Trigonal Ga3AlSe4 from first principles

The starting structure is that of GaSe (P6_3mc), with 1/4 of the Ga replaced by Al in one ordered arrangement.

How was it computed?
The geometry is from HSE06+D3 (VASP, 450 eV cutoff) under symmetry constraints. Values from r2SCAN+D3(BJ) (our DFT code), the machine-learned potential PET-MAD-S 1.6+D3(BJ) and r2SCAN+rVV10 (our DFT code) follow a separate relaxation.

Computing times, on virtual CPUs of a shared AMD EPYC server
Method | k-points | One run
HSE06+D3 (VASP) | 4×4×1 | not given
r2SCAN+D3(BJ) (our DFT code) | 8×8×1 | 99 s on 1 CPU
r2SCAN+rVV10 (our DFT code) | 8×8×1 | 38 s on 2 CPUs
TASK (GPAW) | 8×8×1 | not given
LC-ωPBE (our DFT code) | 4×4×1 | 2.9 min on 2 CPUs
PET-MAD-S 1.6+D3(BJ) | n/a | under 1 s on 1 CPU
One run is the wall time to compute the 16-atom cell from scratch, at fixed geometry with those k-points, plus any analysis of its bands, orbitals and charges, which differs between methods. Semilocal runs correct the energies, forces and stresses of HSE06+D3 (VASP) for a coarse k-mesh, and a single run's time leaves them out.

HSE06+D3 (VASP): In tests on layered crystals, this functional mostly had a layer's own lattice within 1%, but put the layers 2 to 3% too far apart.

What does the calculation predict?
Property | Method and value
Formation energy (eV/atom) | r2SCAN+D3(BJ) gives −0.721, PET-MAD-S 1.6+D3(BJ) gives −0.724, r2SCAN+rVV10 gives −0.718
Bulk modulus (GPa) | PET-MAD-S 1.6+D3(BJ) gives 32
Shear modulus (GPa) | PET-MAD-S 1.6+D3(BJ) gives 19

What is known of its stability?
At 0 K, rVV10 in our DFT code finds no imaginary vibration at the zone centre.

Where are the atoms?
The crystal is trigonal (P3m1). Its primitive cell in extended XYZ format, in Å:
16
Lattice="1.8772 -3.2515 0 1.8772 3.2515 0 0 0 32.9484" pbc="T T T"
Al 0 0 23.466
Al 1.877 -1.084 31.747
Ga 1.877 1.084 7.046
Ga 1.877 -1.084 17.714
Ga 1.877 -1.084 1.294
Ga 1.877 1.084 9.496
Ga 0 0 25.962
Ga 1.877 -1.084 15.265
Se 1.877 -1.084 22.343
Se 0 0 30.624
Se 0 0 2.46
Se 1.877 -1.084 10.655
Se 1.877 -1.084 5.894
Se 1.877 1.084 18.874
Se 1.877 -1.084 27.128
Se 1.877 1.084 14.113